Relaxed structures: TaNb4VN6

In TaNb4VN6, one V atom in 4 was replaced by Ti or Fe. All runs used one cell of 48 atoms, in which the atoms and the lattice relaxed.

TaNb4VN6 (R3), relaxed in r2SCAN+rVV10:
{"group": "R3", "cell": {"a": 5.079, "c": 16.535}, "sites": [["N", "9b", 0.0046, 0.3352, 0.9983], ["N", "9b", 0.005, 0.3353, 0.835], ["Nb", "3a", 0, 0, 0.5833], ["Nb", "9b", 0, 0.6673, 0.4167], ["Ta", "3a", 0, 0, 0.9167], ["V", "3a", 0, 0, 0.25]]}

TaNb4VN6 (R3), relaxed in HSEsol:
{"group": "R3", "cell": {"a": 5.031, "c": 16.369}, "sites": [["N", "9b", 0.0019, 0.3313, 0.6682], ["N", "9b", 0.002, 0.3377, 0.4985], ["Nb", "3a", 0, 0, 0.4167], ["Nb", "9b", 0, 0.6672, 0.5833], ["Ta", "3a", 0, 0, 0.0833], ["V", "3a", 0, 0, 0.75]]}

TaNb4VN6 (R3), relaxed in HSE06:
{"group": "R3", "cell": {"a": 5.058, "c": 16.474}, "sites": [["N", "9b", 0.0012, 0.3366, 0.3348], ["N", "9b", 0.0013, 0.3371, 0.4986], ["Nb", "3a", 0, 0, 0.4167], ["Nb", "9b", 0.0001, 0.6673, 0.5833], ["Ta", "3a", 0, 0, 0.0833], ["V", "3a", 0, 0, 0.75]]}

Ti substituting for V in TaNb4VN6 (R3), 1 in 4, relaxed in r2SCAN:
{"group": "R3", "cell": {"a": 10.199, "c": 16.546}, "sites": [["N", "9b", 0.0028, 0.8352, 0.0015], ["N", "9b", 0.0028, 0.3349, 0.0014], ["N", "9b", 0.0029, 0.8356, 0.1651], ["N", "9b", 0.0029, 0.335, 0.1652], ["N", "9b", 0.1656, 0.668, 0.1651], ["N", "9b", 0.1659, 0.6678, 0.0015], ["N", "9b", 0.1669, 0.6682, 0.3341], ["N", "9b", 0.1671, 0.6682, 0.4993], ["Nb", "3a", 0, 0, 0.4168], ["Nb", "9b", 0.0001, 0.1664, 0.5834], ["Nb", "9b", 0.0004, 0.167, 0.9167], ["Nb", "9b", 0.0005, 0.6669, 0.9167], ["Nb", "9b", 0.1665, 0.3347, 0.75], ["Nb", "9b", 0.1667, 0.4997, 0.9166], ["Ta", "3a", 0, 0, 0.0832], ["Ta", "9b", 0.0013, 0.5001, 0.0833], ["Ti", "3a", 0, 0, 0.75], ["V", "9b", 0, 0.5, 0.75]]}

Ti substituting for V in TaNb4VN6 (R3), 1 in 4, relaxed in PBEsol:
{"group": "R3", "cell": {"a": 10.158, "c": 16.354}, "sites": [["N", "9b", 0.0033, 0.3346, 0.0015], ["N", "9b", 0.0035, 0.3347, 0.1652], ["N", "9b", 0.0035, 0.8349, 0.0015], ["N", "9b", 0.0036, 0.8353, 0.1651], ["N", "9b", 0.1658, 0.6691, 0.1651], ["N", "9b", 0.1663, 0.6688, 0.0015], ["N", "9b", 0.1672, 0.6679, 0.334], ["N", "9b", 0.1672, 0.166, 0.8327], ["Nb", "3a", 0, 0, 0.4168], ["Nb", "9b", 0.0002, 0.167, 0.9166], ["Nb", "9b", 0.0003, 0.1665, 0.5834], ["Nb", "9b", 0.0005, 0.6669, 0.9167], ["Nb", "9b", 0.1667, 0.4998, 0.9166], ["Nb", "9b", 0.1668, 0.3347, 0.75], ["Ta", "3a", 0, 0, 0.0832], ["Ta", "9b", 0.0013, 0.5003, 0.0833], ["Ti", "3a", 0, 0, 0.7501], ["V", "9b", 0, 0.4999, 0.75]]}

Ti substituting for V in TaNb4VN6 (R3), 1 in 4, relaxed in r2SCAN+rVV10:
{"group": "R3", "cell": {"a": 10.18, "c": 16.515}, "sites": [["N", "9b", 0.0029, 0.3349, 0.0015], ["N", "9b", 0.0029, 0.8352, 0.0016], ["N", "9b", 0.003, 0.8356, 0.1651], ["N", "9b", 0.003, 0.3349, 0.1652], ["N", "9b", 0.1656, 0.6681, 0.1651], ["N", "9b", 0.1659, 0.6679, 0.0015], ["N", "9b", 0.167, 0.6682, 0.3341], ["N", "9b", 0.1672, 0.6682, 0.4993], ["Nb", "3a", 0, 0, 0.4168], ["Nb", "9b", 0.0001, 0.1664, 0.5834], ["Nb", "9b", 0.0003, 0.167, 0.9166], ["Nb", "9b", 0.0005, 0.6669, 0.9167], ["Nb", "9b", 0.1666, 0.3347, 0.75], ["Nb", "9b", 0.1667, 0.4997, 0.9166], ["Ta", "3a", 0, 0, 0.0832], ["Ta", "9b", 0.0013, 0.5001, 0.0833], ["Ti", "3a", 0, 0, 0.75], ["V", "9b", 0, 0.5, 0.75]]}

Ti substituting for V in TaNb4VN6 (R3), 1 in 4, relaxed in HSE06:
{"group": "R3", "cell": {"a": 10.139, "c": 16.448}, "sites": [["N", "9b", 0.0023, 0.3346, 0.0011], ["N", "9b", 0.0023, 0.835, 0.0014], ["N", "9b", 0.0024, 0.8353, 0.1654], ["N", "9b", 0.0024, 0.3346, 0.1655], ["N", "9b", 0.166, 0.6678, 0.1652], ["N", "9b", 0.1663, 0.6676, 0.0013], ["N", "9b", 0.167, 0.6678, 0.3339], ["N", "9b", 0.1671, 0.6679, 0.4995], ["Nb", "3a", 0, 0, 0.4167], ["Nb", "9b", 0.0001, 0.1664, 0.5833], ["Nb", "9b", 0.0003, 0.1669, 0.9167], ["Nb", "9b", 0.0004, 0.6669, 0.9167], ["Nb", "9b", 0.1663, 0.3346, 0.75], ["Nb", "9b", 0.1666, 0.4997, 0.9166], ["Ta", "3a", 0, 0, 0.0833], ["Ta", "9b", 0.0012, 0.4999, 0.0833], ["Ti", "3a", 0, 0, 0.75], ["V", "9b", 0, 0.5, 0.75]]}

Fe substituting for V in TaNb4VN6 (R3), 1 in 4, spin-polarized, relaxed in r2SCAN:
{"group": "R3", "cell": {"a": 10.196, "c": 16.554}, "sites": [["Fe", "3a", 0, 0, 0.75], ["N", "9b", 0.0021, 0.3345, 0.0018], ["N", "9b", 0.0025, 0.8354, 0.0013], ["N", "9b", 0.0026, 0.8357, 0.1647], ["N", "9b", 0.0026, 0.3352, 0.1649], ["N", "9b", 0.1639, 0.6683, 0.3338], ["N", "9b", 0.1639, 0.6679, 0.4995], ["N", "9b", 0.1657, 0.6677, 0.1654], ["N", "9b", 0.1662, 0.6676, 0.002], ["Nb", "3a", 0, 0, 0.417], ["Nb", "9b", 0, 0.1669, 0.9159], ["Nb", "9b", 0.0002, 0.1666, 0.5841], ["Nb", "9b", 0.0013, 0.6669, 0.9167], ["Nb", "9b", 0.1665, 0.8317, 0.7499], ["Nb", "9b", 0.1665, 0.4995, "11/12"], ["Ta", "3a", 0, 0, 0.083], ["Ta", "9b", 0.0012, 0.5017, 0.0834], ["V", "9b", 0, 0.4997, 0.75]]}

Fe substituting for V in TaNb4VN6 (R3), 1 in 4, spin-polarized, relaxed in PBEsol:
{"group": "R3", "cell": {"a": 10.154, "c": 16.353}, "sites": [["Fe", "3a", 0, 0, 0.75], ["N", "9b", 0.0029, 0.3341, 0.0017], ["N", "9b", 0.0031, 0.835, 0.0012], ["N", "9b", 0.0032, 0.8355, 0.1648], ["N", "9b", 0.0035, 0.335, 0.165], ["N", "9b", 0.1648, 0.6675, 0.4996], ["N", "9b", 0.1648, 0.668, 0.3336], ["N", "9b", 0.166, 0.6686, 0.1654], ["N", "9b", 0.1665, 0.6685, 0.002], ["Nb", "3a", 0, 0, 0.4171], ["Nb", "9b", 0.0003, 0.1667, 0.5842], ["Nb", "9b", 0.0013, 0.667, 0.9167], ["Nb", "9b", 0.1663, 0.8324, 0.75], ["Nb", "9b", 0.1664, 0.4997, 0.5825], ["Nb", "9b", 0.1667, 0.4997, 0.9167], ["Ta", "3a", 0, 0, 0.0829], ["Ta", "9b", 0.0002, 0.501, 0.0834], ["V", "9b", 0, 0.4998, 0.75]]}

Fe substituting for V in TaNb4VN6 (R3), 1 in 4, spin-polarized, relaxed in r2SCAN+rVV10:
{"group": "R3", "cell": {"a": 10.176, "c": 16.523}, "sites": [["Fe", "3a", 0, 0, 0.75], ["N", "9b", 0.0023, 0.3344, 0.0018], ["N", "9b", 0.0026, 0.8353, 0.0013], ["N", "9b", 0.0027, 0.8357, 0.1647], ["N", "9b", 0.0028, 0.3352, 0.1649], ["N", "9b", 0.1641, 0.6683, 0.3338], ["N", "9b", 0.1641, 0.6679, 0.4995], ["N", "9b", 0.1658, 0.6679, 0.1654], ["N", "9b", 0.1662, 0.6677, 0.002], ["Nb", "3a", 0, 0, 0.417], ["Nb", "9b", 0.0002, 0.1666, 0.5841], ["Nb", "9b", 0.0013, 0.6669, 0.9167], ["Nb", "9b", 0.1664, 0.4997, 0.5826], ["Nb", "9b", 0.1665, 0.8318, 0.7499], ["Nb", "9b", 0.1665, 0.4995, "11/12"], ["Ta", "3a", 0, 0, 0.083], ["Ta", "9b", 0.0011, 0.5016, 0.0834], ["V", "9b", 0, 0.4997, 0.75]]}

Fe substituting for V in TaNb4VN6 (R3), 1 in 4, spin-polarized, relaxed in HSE06:
{"group": "R3", "cell": {"a": 10.159, "c": 16.449}, "sites": [["Fe", "3a", 0, 0, 0.75], ["N", "9b", 0.0016, 0.3341, 0.0015], ["N", "9b", 0.0017, 0.8351, 0.0009], ["N", "9b", 0.002, 0.8355, 0.1651], ["N", "9b", 0.0022, 0.3351, 0.1652], ["N", "9b", 0.1635, 0.6681, 0.3337], ["N", "9b", 0.1635, 0.6678, 0.4997], ["N", "9b", 0.1659, 0.6673, 0.1658], ["N", "9b", 0.1663, 0.6672, 0.0016], ["Nb", "3a", 0, 0, 0.417], ["Nb", "9b", 0, 0.1669, 0.9159], ["Nb", "9b", 0.0002, 0.1666, 0.5841], ["Nb", "9b", 0.0012, 0.6669, 0.9167], ["Nb", "9b", 0.1661, 0.8313, 0.75], ["Nb", "9b", 0.1666, 0.4996, 0.9166], ["Ta", "3a", 0, 0, 0.083], ["Ta", "9b", 0.0013, 0.502, 0.0834], ["V", "9b", 0.0001, 0.5, 0.75]]}
